Relaxed structures: MnFe2Ge3

In MnFe2Ge3, every Ge atom was replaced by Si or Pb. Each began in the structure of MnFe2Ge3, and the atoms and the lattice relaxed within its symmetry.

MnFe2Ge3 (Cmmm), spin-polarized, relaxed in PBEsol (our DFT code):
{"group": "Cmmm", "cell": {"a": 4.905, "b": 8.585, "c": 3.998}, "sites": [["Fe", "4e", 0.25, 0.25, 0], ["Ge", "2b", 0, 0.5, 0], ["Ge", "4j", 0, 0.1665, 0.5], ["Mn", "2a", 0, 0, 0]]}

MnFe2Ge3 (Cmmm), spin-polarized, relaxed in BEEF-vdW (VASP):
{"group": "Cmmm", "cell": {"a": 4.987, "b": 8.715, "c": 4.087}, "sites": [["Fe", "4e", 0.25, 0.25, 0], ["Ge", "2b", 0, 0.5, 0], ["Ge", "4j", 0, 0.1664, 0.5], ["Mn", "2a", 0, 0, 0]]}

MnFe2Ge3 (Cmmm), spin-polarized, relaxed in LDA (VASP):
{"group": "Cmmm", "cell": {"a": 4.879, "b": 8.545, "c": 3.943}, "sites": [["Fe", "4e", 0.25, 0.25, 0], ["Ge", "2b", 0, 0.5, 0], ["Ge", "4j", 0, 0.1666, 0.5], ["Mn", "2a", 0, 0, 0]]}

MnFe2Ge3 (Cmmm), spin-polarized, relaxed in r2SCAN+rVV10 (our DFT code):
{"group": "Cmmm", "cell": {"a": 4.971, "b": 8.645, "c": 4.084}, "sites": [["Fe", "4e", 0.25, 0.25, 0], ["Ge", "2b", 0, 0.5, 0], ["Ge", "4j", 0, 0.1689, 0.5], ["Mn", "2a", 0, 0, 0]]}

MnFe2Ge3 (Cmmm), spin-polarized, relaxed in HSE06 (our DFT code) (doubtful):
{"group": "Cmmm", "cell": {"a": 5.091, "b": 9.041, "c": 4.224}, "sites": [["Fe", "4e", 0.25, 0.25, 0], ["Ge", "2b", 0, 0.5, 0], ["Ge", "4j", 0, 0.1715, 0.5], ["Mn", "2a", 0, 0, 0]]}

MnFe2Si3 (Cmmm), spin-polarized, relaxed in BEEF-vdW (VASP):
{"group": "Cmmm", "cell": {"a": 4.836, "b": 8.494, "c": 3.905}, "sites": [["Fe", "4e", 0.25, 0.25, 0], ["Mn", "2a", 0, 0, 0], ["Si", "2b", 0, 0.5, 0], ["Si", "4j", 0, 0.1656, 0.5]]}

MnFe2Si3 (Cmmm), spin-polarized, relaxed in r2SCAN+rVV10 (our DFT code):
{"group": "Cmmm", "cell": {"a": 4.785, "b": 8.395, "c": 3.925}, "sites": [["Fe", "4e", 0.25, 0.25, 0], ["Mn", "2a", 0, 0, 0], ["Si", "2b", 0, 0.5, 0], ["Si", "4j", 0, 0.1658, 0.5]]}

MnFe2Si3 (Cmmm), spin-polarized, relaxed in HSE06 (our DFT code) (doubtful):
{"group": "Cmmm", "cell": {"a": 4.866, "b": 8.601, "c": 3.992}, "sites": [["Fe", "4e", 0.25, 0.25, 0], ["Mn", "2a", 0, 0, 0], ["Si", "2b", 0, 0.5, 0], ["Si", "4j", 0, 0.1697, 0.5]]}

MnFe2Pb3 (Cmmm), spin-polarized, relaxed in PBEsol (our DFT code):
{"group": "Cmmm", "cell": {"a": 5.417, "b": 9.289, "c": 4.576}, "sites": [["Fe", "4e", 0.25, 0.25, 0], ["Mn", "2a", 0, 0, 0], ["Pb", "2b", 0, 0.5, 0], ["Pb", "4j", 0, 0.1686, 0.5]]}

MnFe2Pb3 (Cmmm), spin-polarized, relaxed in BEEF-vdW (VASP):
{"group": "Cmmm", "cell": {"a": 5.561, "b": 9.685, "c": 4.787}, "sites": [["Fe", "4e", 0.25, 0.25, 0], ["Mn", "2a", 0, 0, 0], ["Pb", "2b", 0, 0.5, 0], ["Pb", "4j", 0, 0.1681, 0.5]]}

MnFe2Pb3 (Cmmm), spin-polarized, relaxed in LDA (VASP):
{"group": "Cmmm", "cell": {"a": 5.317, "b": 9.176, "c": 4.473}, "sites": [["Fe", "4e", 0.25, 0.25, 0], ["Mn", "2a", 0, 0, 0], ["Pb", "2b", 0, 0.5, 0], ["Pb", "4j", 0, 0.1676, 0.5]]}

MnFe2Pb3 (Cmmm), spin-polarized, relaxed in r2SCAN+rVV10 (our DFT code):
{"group": "Cmmm", "cell": {"a": 5.483, "b": 9.667, "c": 4.721}, "sites": [["Fe", "4e", 0.25, 0.25, 0], ["Mn", "2a", 0, 0, 0], ["Pb", "2b", 0, 0.5, 0], ["Pb", "4j", 0, 0.1672, 0.5]]}

MnFe2Pb3 (Cmmm), spin-polarized, relaxed in HSE06 (our DFT code):
{"group": "Cmmm", "cell": {"a": 5.569, "b": 9.934, "c": 4.848}, "sites": [["Fe", "4e", 0.25, 0.25, 0], ["Mn", "2a", 0, 0, 0], ["Pb", "2b", 0, 0.5, 0], ["Pb", "4j", 0, 0.1656, 0.5]]}

MnFe2Si3 (Cmmm), held on the lattice of MnFe2Ge3, spin-polarized, relaxed in r2SCAN (our DFT code):
{"group": "Cmmm", "cell": {"a": 4.987, "b": 8.678, "c": 4.102}, "sites": [["Fe", "4e", 0.25, 0.25, 0], ["Mn", "2a", 0, 0, 0], ["Si", "2b", 0, 0.5, 0], ["Si", "4j", 0, 0.1711, 0.5]]}

MnFe2Si3 (Cmmm), held on the lattice of MnFe2Ge3, spin-polarized, relaxed in PBEsol (our DFT code):
{"group": "Cmmm", "cell": {"a": 4.905, "b": 8.585, "c": 3.998}, "sites": [["Fe", "4e", 0.25, 0.25, 0], ["Mn", "2a", 0, 0, 0], ["Si", "2b", 0, 0.5, 0], ["Si", "4j", 0, 0.166, 0.5]]}

MnFe2Si3 (Cmmm), held on the lattice of MnFe2Ge3, spin-polarized, relaxed in BEEF-vdW (VASP):
{"group": "Cmmm", "cell": {"a": 4.987, "b": 8.715, "c": 4.087}, "sites": [["Fe", "4e", 0.25, 0.25, 0], ["Mn", "2a", 0, 0, 0], ["Si", "2b", 0, 0.5, 0], ["Si", "4j", 0, 0.1656, 0.5]]}

MnFe2Si3 (Cmmm), held on the lattice of MnFe2Ge3, spin-polarized, relaxed in r2SCAN+rVV10 (our DFT code):
{"group": "Cmmm", "cell": {"a": 4.971, "b": 8.646, "c": 4.084}, "sites": [["Fe", "4e", 0.25, 0.25, 0], ["Mn", "2a", 0, 0, 0], ["Si", "2b", 0, 0.5, 0], ["Si", "4j", 0, 0.1711, 0.5]]}

MnFe2Si3 (Cmmm), held on the lattice of MnFe2Ge3, spin-polarized, relaxed in HSE06 (our DFT code) (doubtful):
{"group": "Cmmm", "cell": {"a": 5.092, "b": 9.044, "c": 4.224}, "sites": [["Fe", "4e", 0.25, 0.25, 0], ["Mn", "2a", 0, 0, 0], ["Si", "2b", 0, 0.5, 0], ["Si", "4j", 0, 0.1773, 0.5]]}
